Relaxed structures: YNiSiN

The outermost plane of Ni on both faces of a (100) film of YNiSiN was replaced by Fe, Co or Cu. The film has 16 atoms in its cell. They relaxed, at the in-plane lattice that an earlier step gave it.

A (100) film of YNiSiN, about 7 Å thick (on the ordered crystal's own axes), relaxed in PBEsol:
16
Lattice="3.6011 0 0 0 8.207 0 0 0 18.402" pbc="T T F"
Si 0 1.408 6.314
Ni 1.801 0.138 6.517
N 0 3.109 6.723
Y 0 5.298 6.748
Y 1.801 2.789 8.192
N 1.801 5.143 8.241
Ni 0 0.023 8.254
Si 1.801 6.943 8.278
Si 0 1.264 10.124
Ni 1.801 8.184 10.148
N 0 3.064 10.161
Y 0 5.418 10.21
Y 1.801 2.909 11.654
N 1.801 5.098 11.679
Ni 0 8.069 11.885
Si 1.801 6.799 12.088

A (100) film of YNiSiN, about 7 Å thick (on the ordered crystal's own axes), with Fe for the outermost Ni, spin-polarized, relaxed in PBEsol:
16
Lattice="3.6011 0 0 0 8.207 0 0 0 18.7728" pbc="T T F"
Si 0 1.456 6.475
Fe 1.801 0.075 6.671
N 0 3.156 6.903
Y 0 5.338 6.9
Ni 0 0.041 8.421
Y 1.801 2.822 8.358
N 1.801 5.16 8.458
Si 1.801 6.94 8.487
Si 0 1.267 10.286
N 0 3.047 10.314
Y 0 5.385 10.415
Ni 1.801 8.166 10.351
Y 1.801 2.869 11.873
N 1.801 5.051 11.87
Fe 0 8.132 12.102
Si 1.801 6.751 12.297

A (100) film of YNiSiN, about 7 Å thick (on the ordered crystal's own axes), with Co for the outermost Ni, relaxed in PBEsol:
16
Lattice="3.6011 0 0 0 8.207 0 0 0 18.7728" pbc="T T F"
Si 0 1.41 6.486
Co 1.801 0.133 6.721
N 0 3.117 6.926
Y 0 5.304 6.923
Ni 0 0.023 8.449
Y 1.801 2.787 8.362
N 1.801 5.152 8.422
Si 1.801 6.95 8.45
Si 0 1.257 10.323
Ni 1.801 8.184 10.324
N 0 3.055 10.351
Y 0 5.42 10.41
Y 1.801 2.903 11.85
N 1.801 5.09 11.847
Co 0 8.074 12.052
Si 1.801 6.797 12.287

A (100) film of YNiSiN, about 7 Å thick (on the ordered crystal's own axes), with Cu for the outermost Ni, spin-polarized, relaxed in PBEsol:
16
Lattice="3.6011 0 0 0 8.207 0 0 0 18.7728" pbc="T T F"
Si 0 1.43 6.512
Cu 1.801 0.061 6.618
N 0 3.124 6.888
Y 0 5.315 6.917
Ni 0 0.029 8.406
Y 1.801 2.803 8.397
N 1.801 5.142 8.44
Si 1.801 6.936 8.503
Si 0 1.271 10.269
N 0 3.065 10.333
Y 0 5.404 10.376
Ni 1.801 8.178 10.367
Y 1.801 2.892 11.856
N 1.801 5.083 11.884
Cu 0 8.146 12.155
Si 1.801 6.777 12.261
